Crystal record: C10H10AgN2S8 (P-1)

This crystal was derived from C10H10AuN2S8 (P-1) by replacing Au by Ag.

Method
Our DFT code relaxed the cell in r2SCAN+D3(BJ), with our DFT code's soft PAW datasets, plane waves to 500 eV, Gaussian smearing of 0.1 eV.

Computing times, on virtual CPUs of a shared AMD EPYC server
Method | k-points | One run
r2SCAN+D3(BJ) (our DFT code) | 5×5×2 | 2.3 min on 4 CPUs
r2SCAN+D3(BJ) (VASP) | 5×5×2 | not given
r2SCAN (our DFT code) | 5×5×2 | 3.3 min on 2 CPUs
TASK (VASP) | 5×5×2 | not given
HISS+SOC (our DFT code) | 3×3×1 | 5.2 min on 16 CPUs
HSE06+D3(BJ) (our DFT code) | 5×5×2 | 1.7 min on 16 CPUs
HSE06+D3(BJ) (VASP) | 3×3×1 | not given
One run is the wall time to compute the 62-atom cell from scratch, at fixed geometry with those k-points, plus any analysis of its bands, orbitals and charges, which differs between methods.

The cell's proportions changed by 33% as it relaxed. The formation energy's elemental references include diamond-cubic C and the S8 molecule. The density of states is a broadened average over interpolated bands, and can be 20% or more from the value at the Fermi level itself. A review of the runs doubts the band gap from HSE06+D3(BJ) (VASP) and HISS+SOC (our DFT code), as the result may owe much to the strain of another method's geometry.

Structure
The crystal is triclinic (P-1). Its primitive cell in POSCAR format:
C10H10AgN2S8
1.0
7.0962 -0.5891 0.5307
2.3981 7.5062 -0.0412
1.823 -0.6656 14.9178
H C N S Ag
20 20 4 16 2
Direct
0.629 0.5074 0.3451
0.371 0.4926 0.6549
0.8866 0.4314 0.3109
0.1134 0.5686 0.6891
0.9074 0.3563 0.4716
0.0926 0.6437 0.5284
0.7556 0.245 0.4253
0.2444 0.755 0.5747
0.6495 0.4247 0.5045
0.3505 0.5753 0.4955
0.6035 0.9926 0.7291
0.3965 0.0074 0.2709
0.8612 0.9095 0.698
0.1388 0.0905 0.302
0.8549 0.9792 0.5371
0.1451 0.0208 0.4629
0.7527 0.1664 0.6119
0.2473 0.8336 0.3881
0.5974 0.0599 0.5657
0.4026 0.9401 0.4343
0.7662 0.8881 0.1451
0.2338 0.1119 0.8549
0.7899 0.0167 0.2046
0.2101 0.9833 0.7954
0.79 0.805 0.299
0.21 0.195 0.701
0.7679 0.4886 0.3679
0.2321 0.5114 0.6321
0.7703 0.3727 0.4476
0.2297 0.6273 0.5524
0.7346 0.5355 0.8976
0.2654 0.4645 0.1024
0.721 0.4017 0.8373
0.279 0.5983 0.1627
0.7002 0.6163 0.7447
0.2998 0.3837 0.2553
0.7237 0.93 0.6739
0.2763 0.07 0.3261
0.7323 0.0395 0.5916
0.2677 0.9605 0.4084
0.803 0.9671 0.2903
0.197 0.0329 0.7097
0.7006 0.4506 0.7528
0.2994 0.5494 0.2472
0.7481 0.9107 0.0344
0.2519 0.0893 0.9656
0.7979 0.2246 0.1742
0.2021 0.7754 0.8258
0.7578 0.6995 0.2015
0.2422 0.3005 0.7985
0.802 0.7017 0.3989
0.198 0.2983 0.6011
0.7345 0.1903 0.866
0.2655 0.8097 0.134
0.77 0.5145 0.0053
0.23 0.4855 0.9947
0.7206 0.7276 0.8424
0.2794 0.2724 0.1576
0.6854 0.7172 0.6448
0.3146 0.2828 0.3552
0.7679 0.2096 0.0199
0.2321 0.7904 0.9801

Properties
Formation energy (eV/atom): r2SCAN+D3(BJ) gives −0.006
Volume per atom (Å³): r2SCAN+D3(BJ) gives 13.02
Density of states within 0.4 eV of E_F (states/eV per atom): r2SCAN+D3(BJ) gives 0.16

It has no band gap in r2SCAN+D3(BJ), and the states at the Fermi level are mainly S p and C p.